Relaxed structures: CrPtPd6

One point defect at a time was put into CrPtPd6: Pd vacancy (site 1 of 2); Pt-on-Pd antisite (site 1 of 2); Pd vacancy (site 2 of 2). The perfect cell has 32 atoms. Its lattice was held, and the atoms relaxed.

CrPtPd6 (P4/mmm), spin-polarized, relaxed in r2SCAN:
{"group": "P4/mmm", "cell": {"a": 5.506, "c": 3.926}, "sites": [["Cr", "1a", 0, 0, 0], ["Pd", "2f", 0, 0.5, 0], ["Pd", "4k", 0.2478, 0.2478, 0.5], ["Pt", "1c", 0.5, 0.5, 0]]}

A neutral Pd vacancy (site 1 of 2) in CrPtPd6 (P4/mmm), 32-atom cell, spin-polarized, relaxed in r2SCAN:
{"group": "Fmmm", "cell": {"a": 11.012, "b": 11.012, "c": 15.704}, "sites": [["Cr", "8d", 0.25, 0, 0.25], ["Cr", "8g", 0.2444, 0, 0], ["Pd", "4b", 0, 0, 0.5], ["Pd", "8e", 0.25, 0.25, 0], ["Pd", "8f", 0.25, 0.25, 0.25], ["Pd", "8i", 0, 0, 0.2498], ["Pd", "32p", 0.1233, 0.122, 0.1216], ["Pd", "32p", 0.1272, 0.1243, 0.3755], ["Pt", "8c", 0, 0.25, 0.25], ["Pt", "8h", 0, 0.2488, 0]]}

A neutral Pd vacancy (site 1 of 2) in CrPtPd6 (P4/mmm), 32-atom cell, spin-polarized, relaxed in PBEsol:
{"group": "Fmmm", "cell": {"a": 10.924, "b": 10.924, "c": 15.427}, "sites": [["Cr", "8d", 0.25, 0, 0.25], ["Cr", "8g", 0.2474, 0, 0], ["Pd", "4b", 0, 0, 0.5], ["Pd", "8e", 0.25, 0.25, 0], ["Pd", "8f", 0.25, 0.25, 0.25], ["Pd", "8i", 0, 0, 0.2492], ["Pd", "32p", 0.1241, 0.1212, 0.121], ["Pd", "32p", 0.128, 0.1233, 0.375], ["Pt", "8c", 0, 0.25, 0.25], ["Pt", "8h", 0, 0.2496, 0]]}

A neutral Pt-on-Pd antisite (site 1 of 2) in CrPtPd6 (P4/mmm), 32-atom cell, spin-polarized, relaxed in r2SCAN:
{"group": "Fmmm", "cell": {"a": 11.012, "b": 11.012, "c": 15.704}, "sites": [["Cr", "8d", 0.25, 0, 0.25], ["Cr", "8g", 0.2486, 0, 0], ["Pd", "4b", 0, 0, 0.5], ["Pd", "8e", 0.25, 0.25, 0], ["Pd", "8f", 0.25, 0.25, 0.25], ["Pd", "8i", 0, 0, 0.2506], ["Pd", "32p", 0.126, 0.1238, 0.1253], ["Pd", "32p", 0.1261, 0.1239, 0.3752], ["Pt", "4a", 0, 0, 0], ["Pt", "8c", 0, 0.25, 0.25], ["Pt", "8h", 0, 0.2493, 0]]}

A neutral Pt-on-Pd antisite (site 1 of 2) in CrPtPd6 (P4/mmm), 32-atom cell, spin-polarized, relaxed in PBEsol:
{"group": "Fmmm", "cell": {"a": 10.924, "b": 10.924, "c": 15.427}, "sites": [["Cr", "8d", 0.25, 0, 0.25], ["Cr", "8g", 0.2486, 0, 0], ["Pd", "4b", 0, 0, 0.5], ["Pd", "8e", 0.25, 0.25, 0], ["Pd", "8f", 0.25, 0.25, 0.25], ["Pd", "8i", 0, 0, 0.2504], ["Pd", "32p", 0.127, 0.1229, 0.1253], ["Pd", "32p", 0.127, 0.1229, 0.3751], ["Pt", "4a", 0, 0, 0], ["Pt", "8c", 0, 0.25, 0.25], ["Pt", "8h", 0, 0.2498, 0]]}

A neutral Pd vacancy (site 2 of 2) in CrPtPd6 (P4/mmm), 32-atom cell, spin-polarized, relaxed in r2SCAN:
{"group": "Imm2", "cell": {"a": 7.786, "b": 15.704, "c": 7.786}, "sites": [["Cr", "4d", 0, 0.1243, 0.0023], ["Cr", "4d", 0, 0.3759, 0.998], ["Pd", "2a", 0, 0, 0.7511], ["Pd", "2b", 0, 0.5, 0.2456], ["Pd", "2b", 0, 0.5, 0.7538], ["Pd", "4c", 0.2409, 0, 0.0052], ["Pd", "4c", 0.2448, 0, 0.4952], ["Pd", "4d", 0, 0.2517, 0.7523], ["Pd", "4d", 0, 0.252, 0.249], ["Pd", "8e", 0.2413, 0.1229, 0.2484], ["Pd", "8e", 0.2477, 0.124, 0.7513], ["Pd", "8e", 0.2481, 0.2504, 0.0004], ["Pt", "4d", 0, 0.1241, 0.497], ["Pt", "4d", 0, 0.3766, 0.5027]]}

A neutral Pd vacancy (site 2 of 2) in CrPtPd6 (P4/mmm), 32-atom cell, spin-polarized, relaxed in PBEsol:
{"group": "Imm2", "cell": {"a": 7.724, "b": 15.427, "c": 7.724}, "sites": [["Cr", "4d", 0, 0.1258, 0.0003], ["Cr", "4d", 0, 0.3755, 0.9981], ["Pd", "2a", 0, 0, 0.7526], ["Pd", "2b", 0, 0.5, 0.2461], ["Pd", "2b", 0, 0.5, 0.7546], ["Pd", "4c", 0.2364, 0, 0.0058], ["Pd", "4c", 0.2493, 0, 0.4972], ["Pd", "4d", 0, 0.2513, 0.2469], ["Pd", "4d", 0, 0.2515, 0.7534], ["Pd", "8e", 0.241, 0.1226, 0.2481], ["Pd", "8e", 0.2468, 0.2507, 0], ["Pd", "8e", 0.2487, 0.1242, 0.7512], ["Pt", "4d", 0, 0.1235, 0.4972], ["Pt", "4d", 0, 0.3765, 0.5029]]}
